Relaxed structures: LaPd4P2

One point defect at a time was put into LaPd4P2: P-on-Pd antisite; Pd interstitial; N interstitial. The perfect cell has 28 atoms. Its lattice was held, and the atoms relaxed.

LaPd4P2 (P42/mnm), relaxed in r2SCAN:
{"group": "P4_2/mnm", "cell": {"a": 7.863, "c": 3.79}, "sites": [["La", "2a", 0, 0, 0], ["P", "4f", 0.2197, 0.7803, 0.5], ["Pd", "8i", 0.0904, 0.3365, 0.5]]}

LaPd4P2 (P42/mnm), relaxed in r2SCAN+D3(BJ):
{"group": "P4_2/mnm", "cell": {"a": 7.809, "c": 3.775}, "sites": [["La", "2a", 0, 0, 0], ["P", "4f", 0.2196, 0.7804, 0.5], ["Pd", "8i", 0.0894, 0.3359, 0.5]]}

A neutral P-on-Pd antisite in LaPd4P2 (P42/mnm), 28-atom cell, relaxed in r2SCAN:
28
Lattice="0 0 7.5794 7.8635 0 0 0 7.8635 0" pbc="T T T"
La 0.069 0.185 0
Pd 4.705 1.129 0
P 2.487 2.092 0
Pd 6.467 3.151 0
P 0.872 3.738 0
P 5.573 5.699 0
Pd 3.183 6.584 0
Pd 7.51 5.273 1.479
Pd 2.626 0.805 1.92
P 6.066 1.721 1.93
La 3.834 3.981 1.89
P 1.827 6.31 1.927
Pd 5.356 7.073 1.906
Pd 0.522 2.63 2.126
Pd 4.679 1.287 3.79
P 2.192 2.237 3.79
Pd 6.38 3.536 3.79
Pd 1.307 4.797 3.79
P 5.554 5.684 3.79
Pd 3.313 6.646 3.79
La 7.823 7.738 3.79
Pd 0.522 2.63 5.454
P 6.066 1.721 5.649
Pd 2.626 0.805 5.659
La 3.834 3.981 5.689
P 1.827 6.31 5.652
Pd 5.356 7.073 5.673
Pd 7.51 5.273 6.101

A neutral P-on-Pd antisite in LaPd4P2 (P42/mnm), 28-atom cell, relaxed in PBEsol:
28
Lattice="0 0 7.5881 7.7349 0 0 0 7.7349 0" pbc="T T T"
La 0.018 0.063 0
Pd 4.599 1.195 0
P 2.309 2.074 0
Pd 6.422 3.156 0
P 0.853 4.171 0
P 5.478 5.576 0
Pd 3.079 6.427 0
Pd 7.199 5.19 1.769
Pd 2.608 0.706 1.925
P 6.022 1.705 1.918
Pd 0.661 2.623 1.902
La 3.824 3.886 1.891
Pd 5.174 7.015 1.887
P 1.761 6.141 1.962
Pd 4.569 1.276 3.794
P 2.137 2.195 3.794
Pd 6.414 3.275 3.794
Pd 1.322 4.601 3.794
P 5.617 5.551 3.794
Pd 3.272 6.478 3.794
La 7.7 7.718 3.794
P 1.761 6.141 5.626
Pd 2.608 0.706 5.663
P 6.022 1.705 5.67
Pd 0.661 2.623 5.686
La 3.824 3.886 5.697
Pd 5.174 7.015 5.701
Pd 7.199 5.19 5.82

A neutral Pd interstitial in LaPd4P2 (P42/mnm), 28-atom cell, relaxed in r2SCAN:
29
Lattice="0 0 7.5794 7.8635 0 0 0 7.8635 0" pbc="T T T"
Pd 4.794 1.232 0.124
P 2.25 2.261 0.102
Pd 1.269 4.686 0.386
Pd 6.659 0.062 1.96
Pd 2.758 0.794 1.96
P 6.109 2.233 1.96
Pd 0.617 2.409 1.96
La 3.852 3.863 1.96
Pd 6.909 5.234 1.96
P 2.04 6.314 1.96
Pd 4.512 6.629 1.96
Pd 1.269 4.686 3.535
Pd 4.794 1.232 3.796
P 2.25 2.261 3.818
P 5.658 5.686 3.927
Pd 6.646 3.27 3.967
La 0.361 7.824 4.089
Pd 3.182 6.545 4.277
Pd 2.855 0.966 5.75
P 6.268 1.688 5.75
Pd 0.902 2.866 5.75
La 4.051 3.817 5.75
Pd 7.19 5.301 5.75
P 1.648 5.491 5.75
Pd 5.402 7.276 5.75
Pd 3.182 6.545 7.223
La 0.361 7.824 7.411
Pd 6.646 3.27 7.533
P 5.658 5.686 7.573

A neutral Pd interstitial in LaPd4P2 (P42/mnm), 28-atom cell, relaxed in PBEsol:
29
Lattice="0 0 7.5881 7.7349 0 0 0 7.7349 0" pbc="T T T"
P 5.568 5.564 0.017
P 2.277 2.235 0.12
Pd 4.703 1.155 0.202
Pd 1.235 4.577 0.247
Pd 2.607 0.659 1.962
P 6.022 2.06 1.962
Pd 0.647 2.462 1.962
La 3.807 3.9 1.962
Pd 6.875 5.049 1.962
P 1.63 6.175 1.962
Pd 4.711 6.693 1.962
Pd 7.04 7.715 1.962
Pd 4.703 1.155 3.723
Pd 1.235 4.577 3.677
P 2.277 2.235 3.805
P 5.568 5.564 3.908
Pd 6.515 3.162 3.967
Pd 3.069 6.512 4.041
La 0.29 0.06 4.278
Pd 2.853 0.921 5.756
P 5.998 1.664 5.756
Pd 0.899 2.776 5.756
La 3.947 3.83 5.756
Pd 7.063 5.173 5.756
P 1.695 5.615 5.756
Pd 5.179 7.067 5.756
La 0.29 0.06 7.234
Pd 6.515 3.162 7.546
Pd 3.069 6.512 7.472

A neutral N interstitial in LaPd4P2 (P42/mnm), 28-atom cell, relaxed in r2SCAN:
{"group": "Amm2", "cell": {"a": 7.579, "b": 11.121, "c": 11.121}, "sites": [["La", "2a", 0, 0, 0.4964], ["La", "2b", 0.5, 0, 0.5104], ["La", "4c", 0.2409, 0, 0.9951], ["N", "2b", 0.5, 0, 0.1036], ["P", "2a", 0, 0, 0.2177], ["P", "2a", 0, 0, 0.7687], ["P", "2b", 0.5, 0, 0.2486], ["P", "2b", 0.5, 0, 0.7828], ["P", "8f", 0.2491, 0.2191, 0.4992], ["Pd", "4d", 0, 0.2108, 0.8778], ["Pd", "4d", 0, 0.2164, 0.123], ["Pd", "4e", 0.5, 0.2173, 0.8745], ["Pd", "4e", 0.5, 0.2191, 0.1192], ["Pd", "8f", 0.2477, 0.1237, 0.2875], ["Pd", "8f", 0.2505, 0.1228, 0.7143]]}

A neutral N interstitial in LaPd4P2 (P42/mnm), 28-atom cell, relaxed in PBEsol:
{"group": "Amm2", "cell": {"a": 7.588, "b": 10.939, "c": 10.939}, "sites": [["La", "2a", 0, 0, 0.4968], ["La", "2b", 0.5, 0, 0.5096], ["La", "4c", 0.2399, 0, 0.9954], ["N", "2b", 0.5, 0, 0.101], ["P", "2a", 0, 0, 0.2186], ["P", "2a", 0, 0, 0.7694], ["P", "2b", 0.5, 0, 0.2496], ["P", "2b", 0.5, 0, 0.7827], ["P", "8f", 0.2493, 0.2187, 0.4996], ["Pd", "4d", 0, 0.2094, 0.8771], ["Pd", "4d", 0, 0.2147, 0.1239], ["Pd", "4e", 0.5, 0.2149, 0.8739], ["Pd", "4e", 0.5, 0.2149, 0.1197], ["Pd", "8f", 0.2474, 0.1245, 0.2888], ["Pd", "8f", 0.2506, 0.1235, 0.7126]]}

A neutral N interstitial in LaPd4P2 (P42/mnm), 28-atom cell, relaxed in r2SCAN+D3(BJ):
{"group": "Amm2", "cell": {"a": 7.55, "b": 11.043, "c": 11.043}, "sites": [["La", "2a", 0, 0, 0.4964], ["La", "2b", 0.5, 0, 0.5102], ["La", "4c", 0.24, 0, 0.995], ["N", "2b", 0.5, 0, 0.1029], ["P", "2a", 0, 0, 0.2178], ["P", "2a", 0, 0, 0.7687], ["P", "2b", 0.5, 0, 0.2489], ["P", "2b", 0.5, 0, 0.7832], ["P", "8f", 0.2492, 0.2189, 0.4994], ["Pd", "4d", 0, 0.2102, 0.8775], ["Pd", "4d", 0, 0.2154, 0.1233], ["Pd", "4e", 0.5, 0.2161, 0.8744], ["Pd", "4e", 0.5, 0.2176, 0.1195], ["Pd", "8f", 0.2478, 0.124, 0.2881], ["Pd", "8f", 0.2506, 0.1231, 0.7134]]}
